Relaxed structures: NaNCO

One point defect at a time was put into NaNCO: N vacancy; Na vacancy. The perfect cell has 32 atoms. Its lattice was held, and the atoms relaxed.

NaNCO (R3m), relaxed in PBE (VASP):
{"group": "R3m", "cell": {"a": 3.682, "c": 15.191}, "sites": [["C", "3a", 0, 0, 0.9994], ["N", "3a", 0, 0, 0.078], ["Na", "3a", 0, 0, 0.4942], ["O", "3a", 0, 0, 0.9184]]}

A neutral N vacancy in NaNCO (R3m), 32-atom cell, spin-polarized, relaxed in PBE (VASP):
{"group": "R3m", "cell": {"a": 7.364, "c": 30.383}, "sites": [["C", "3a", 0, 0, 0.0129], ["C", "3a", 0, 0, 0.4988], ["C", "9b", 0.1672, 0.3343, 0.3324], ["C", "9b", 0.1685, 0.3369, 0.8321], ["N", "3a", 0, 0, 0.5382], ["N", "9b", 0.0034, 0.5017, 0.5381], ["N", "9b", 0.1679, 0.3357, 0.3717], ["Na", "3a", 0, 0, 0.2463], ["Na", "3a", 0, 0, 0.7465], ["Na", "9b", 0.0008, 0.5004, 0.2477], ["Na", "9b", 0.0012, 0.5006, 0.7438], ["O", "3a", 0, 0, 0.4583], ["O", "3a", 0, 0, 0.9724], ["O", "9b", 0.0002, 0.5001, 0.9585], ["O", "9b", 0.1717, 0.3433, 0.7916]]}

A neutral Na vacancy in NaNCO (R3m), 32-atom cell, spin-polarized, relaxed in PBE (VASP):
31
Lattice="7.3635 0 0 -3.6818 -6.377 0 0 4.2513 -10.1276" pbc="T T T"
C -0.017 -2.121 -10.072
C 3.666 -2.055 -10.066
C 1.891 1.031 -10.063
C 5.454 1.039 -10.067
O 3.699 -2.165 -8.84
O 0.013 -2.121 -8.841
O 1.824 1.088 -8.834
O 5.574 1.09 -8.842
Na -1.823 -3.18 -7.486
Na 1.849 -3.182 -7.49
Na 0.011 0 -7.489
Na 3.696 0.004 -7.506
N -1.825 -1.058 -6.273
N 1.856 -1.059 -6.278
N 0.015 2.13 -6.255
N 3.698 2.13 -6.274
C 3.668 -4.245 -5.058
C 1.923 -1 -5.08
C 5.413 -1.002 -5.079
C 3.666 2.019 -5.078
O -0.047 -4.484 -3.869
O 2.002 -0.935 -3.868
O 5.275 -0.937 -3.872
O 3.639 -4.243 -3.833
Na -1.87 -5.314 -2.452
Na 1.783 -5.318 -2.455
Na 3.643 -2.101 -2.454
N -2.04 -3.27 -1.125
N 1.968 -3.282 -1.126
N 3.635 0.006 -1.138
N -0.049 0.192 -1.127
